Relaxed structures: RuIr3Co

The outermost plane of Ir on both faces of a (001) film of RuIr3Co was replaced by Ni, Cu or Rh. The film has 10 atoms in its cell. They relaxed, at the in-plane lattice that an earlier step gave it.

A (001) film of RuIr3Co, about 10 Å thick (on the ordered crystal's own axes), spin-polarized, relaxed in PBEsol:
10
Lattice="5.0515 0.0001 0 -0.7187 2.5969 0 0 0 21.3969" pbc="T T F"
Ru 3.102 0.858 6.619
Ir 0.536 0.148 6.879
Ir 1.67 1.86 8.593
Ir 4.198 1.162 8.954
Co 0.951 0.263 10.536
Co 2.778 2.167 10.861
Ir 4.583 1.268 12.443
Ir 2.06 0.57 12.804
Ir 3.194 2.282 14.518
Ru 0.628 1.572 14.778

A (001) film of RuIr3Co, about 10 Å thick (on the ordered crystal's own axes), with Ni for the outermost Ir, spin-polarized, relaxed in PBEsol:
10
Lattice="5.0515 0.0001 0 -0.7187 2.5969 0 0 0 21.1584" pbc="T T F"
Ru 3.146 0.871 6.558
Ni 0.516 0.143 6.901
Ir 1.66 1.857 8.46
Ir 4.201 1.162 8.867
Co 0.969 0.268 10.417
Co 2.76 2.162 10.741
Ir 4.58 1.268 12.292
Ir 2.069 0.573 12.698
Ni 3.213 2.287 14.258
Ru 0.584 1.559 14.6

A (001) film of RuIr3Co, about 10 Å thick (on the ordered crystal's own axes), with Cu for the outermost Ir, spin-polarized, relaxed in PBEsol:
10
Lattice="5.0515 0.0001 0 -0.7187 2.5969 0 0 0 21.1584" pbc="T T F"
Ru 3.123 0.864 6.547
Cu 0.562 0.155 6.77
Ir 1.657 1.856 8.478
Ir 4.193 1.16 8.852
Co 0.958 0.265 10.412
Co 2.771 2.165 10.746
Ir 4.587 1.27 12.307
Ir 2.072 0.574 12.68
Cu 3.168 2.274 14.388
Ru 0.606 1.566 14.612

A (001) film of RuIr3Co, about 10 Å thick (on the ordered crystal's own axes), with Rh for the outermost Ir, spin-polarized, relaxed in PBEsol:
10
Lattice="5.0515 0.0001 0 -0.7187 2.5969 0 0 0 21.1584" pbc="T T F"
Ru 3.089 0.855 6.525
Rh 0.526 0.145 6.762
Ir 1.666 1.859 8.482
Ir 4.19 1.159 8.838
Co 0.943 0.261 10.412
Co 2.787 2.169 10.747
Ir 4.591 1.271 12.32
Ir 2.063 0.571 12.677
Rh 3.204 2.284 14.396
Ru 0.64 1.575 14.634
